YLuSe2F2 (R-3m)

The starting structure is that of LuSF (R-3m), with S replaced by Se and half of the Lu replaced by Y in one ordered arrangement.

We optimised the atoms and lattice with plane-wave PBE, keeping the symmetry. We then ran r2SCAN+SOC on the result. For comparison we relaxed it with the machine-learned potential PET-MAD-S 1.6.

Computing times, on virtual CPUs of a shared Intel Xeon (Granite Rapids) server
Method | k-points | One run
PBE | 7×7×7 | 55 s on 1 CPU
r2SCAN+SOC | 7×7×7 | 13 min on 1 CPU
PET-MAD-S 1.6 | n/a | under 1 s on 1 CPU
One run is the wall time to compute the 6-atom cell from scratch, at fixed geometry with those k-points, plus any analysis of its bands, orbitals and charges, which differs between methods.

Trigonal, R-3m (No. 166, hexagonal axes), with a = 4.037 Å, c = 26.743 Å
F 6c (0, 0, 0.1797)
Se 6c (0, 0, 0.3917)
Y 3b (0, 0, 1/2)
Lu 3a (0, 0, 0)

Y has 6 F at 2.36 and 2 Se at 2.90 Å; Lu has 6 Se at 2.81 Å.

Band gap (eV): PBE gives 1.80, r2SCAN+SOC gives 2.07
Formation energy (eV/atom): PBE gives −2.823, PET-MAD-S 1.6 gives −3.169
Volume per atom (Å³): PBE gives 20.97, PET-MAD-S 1.6 gives 20.50
Bulk modulus (GPa): PBE gives 68, PET-MAD-S 1.6 gives 73
Harmonic-mean electron mass (m_e): PBE gives 0.516, r2SCAN+SOC gives 0.530
Harmonic-mean hole mass (m_e): PBE gives 0.42, r2SCAN+SOC gives 0.43
Shear modulus (GPa): PBE gives 31, PET-MAD-S 1.6 gives 35
Debye temperature from elasticity (K): PBE gives 272, PET-MAD-S 1.6 gives 287
Highest TO phonon at Γ (cm⁻¹): PBE gives 414, PET-MAD-S 1.6 gives 438

In PBE the gap is indirect; the valence edge is mainly Se p; the conduction edge is mainly Lu d.

At 0 K, PBE finds no imaginary vibration at the zone centre.